Relaxed structures: Pb2SeTe

Films of Pb2SeTe with (11-20) faces were cut to different thicknesses. Each has the bulk's composition, and bare surfaces. Indices refer to the conventional cell of the ordered crystal (R-3m). On the cubic axes of the simpler crystal in which Se and Te aren't told apart, (11-20) is of the type {110}. The in-plane lattice was held at the bulk's, and all atoms relaxed.

The (11-20) surface of Pb2SeTe (R-3m), 6.8 Å film, relaxed in PBE (VASP):
12
Lattice="7.8286 0 0 -2.6081 7.3792 0 0 0 17.5186" pbc="T T F"
Te -1.304 3.69 6.434
Pb 1.495 1.844 6.645
Pb 3.725 5.535 6.645
Se 3.914 0 6.695
Te 0 0 8.759
Pb 5.202 1.882 8.759
Se 2.61 3.69 8.759
Pb 0.019 5.497 8.759
Se 3.914 0 10.823
Pb 1.495 1.844 10.874
Pb 3.725 5.535 10.874
Te -1.304 3.69 11.084
